Cubic Ba2IrCuO6 from first principles

Ba2IrCuO6 was modelled from Ba2IrCoO6 (Fm-3m) by replacing Co by Cu.

PBEsol: plane-wave DFT (GPAW), gave the structure
PBEsol+SOC: plane-wave DFT (VASP), at the PBEsol geometry
PET-OMat-S: machine-learned potential, relaxed for itself
LDA: plane-wave DFT (VASP), relaxed for itself

Computing times, on virtual CPUs of a shared Intel Xeon server
Method | k-points | One run
PBEsol (GPAW) | 7×7×7 | 2.1 min on 2 CPUs
PBEsol+SOC (VASP) | 7×7×7 | not given
LDA (VASP) | 7×7×7 | not given
MS0 (VASP) | 7×7×7 | not given
r2SCAN (VASP) | 7×7×7 | not given
PET-OMat-S | n/a | under 1 s on 1 CPU
One run is the wall time to compute the 10-atom cell from scratch, at fixed geometry with those k-points, plus any analysis of its bands, orbitals and charges, which differs between methods.

PBEsol: This metal's shear constants change too much with the k-mesh or smearing to give. The density of states is a broadened average over interpolated bands, and can be 20% or more from the value at the Fermi level itself.

The crystal is cubic (Fm-3m). Its primitive cell in POSCAR format:
Ba2IrCuO6
1.0
0 4.0222 4.0222
4.0222 0 4.0222
4.0222 4.0222 0
O Cu Ba Ir
6 1 2 1
Direct
0.7401 0.2599 0.2599
0.2599 0.7401 0.7401
0.2599 0.7401 0.2599
0.7401 0.2599 0.7401
0.2599 0.2599 0.7401
0.7401 0.7401 0.2599
0 0 0
0.25 0.25 0.25
0.75 0.75 0.75
0.5 0.5 0.5

Property | Method and value
Formation energy (eV/atom) | PBEsol gives −1.606, LDA gives −1.948
Volume per atom (Å³) | PBEsol gives 13.01, PET-OMat-S gives 13.68, LDA gives 12.51
Bulk modulus (GPa) | PBEsol gives 128
Density of states at E_F (states/eV per atom) | PBEsol gives 1.21, PBEsol+SOC gives 0.99, LDA gives 1.17
Highest phonon at Γ (cm⁻¹) | PET-OMat-S gives 591

It has no band gap in PBEsol, and the states at the Fermi level are mainly Ir d, O p and Cu d. The hybrid HSE06 in the program VASP has no result, as it failed a test of convergence.

At 0 K, PBEsol in the program VASP finds it unstable, with imaginary vibration at the zone centre (down to 240i cm⁻¹).